Computed properties of Y4Co2In3Ga (Cm)

Y4Co2In3Ga was modelled from Y2CoGa2 (C2/m) by replacing 75% of the Ga by In in an ordered pattern.

Method
Structure relaxed by PBEsol in the program VASP. Relaxed separately: the machine-learned potential PET-OMat-S.

Computing times, on virtual CPUs of a shared Intel Xeon server
Method | k-points | One run
PBEsol (VASP) | 9×9×4 | 3.8 min on 12 CPUs
PET-OMat-S | n/a | under 1 s on 1 CPU
One run is the wall time to compute the 10-atom cell from scratch, at fixed geometry with those k-points, plus any analysis of its bands, orbitals and charges, which differs between methods.

The cell's proportions changed by 33% as it relaxed. The properties listed below are for a state with no moment on Co. The density of states is a broadened average over interpolated bands, and can be 20% or more from the value at the Fermi level itself.

Structure
The crystal is monoclinic (Cm). Its primitive cell in extended XYZ format, in Å:
10
Lattice="5.608 -1.8479 0.2679 5.608 1.8479 0.2679 -4.5763 0 10.3054" pbc="T T T"
Co 0.495 0 7.388
Co 6.185 0 3.492
In 1.646 0 4.743
In 5.027 0 6.122
In 4.679 0 1.286
Ga 1.899 0 9.478
Y -1.478 0 3.417
Y -3.082 0 6.992
Y 1.56 0 1.384
Y 5.052 0 9.369

Properties
Method | Formation energy (eV/atom) | Volume per atom (Å³) | Bulk modulus (GPa) | Density of states within 0.4 eV of E_F (states/eV per atom)
PBEsol | −0.444 | 21.81 | n/a | 0.73
PET-OMat-S | −0.413 | 22.93 | 62 | n/a

It has no band gap in PBEsol, and the states at the Fermi level are mainly Co d and Y d.

Stability
At 0 K, PET-OMat-S finds no imaginary vibration in a supercell of 40 atoms.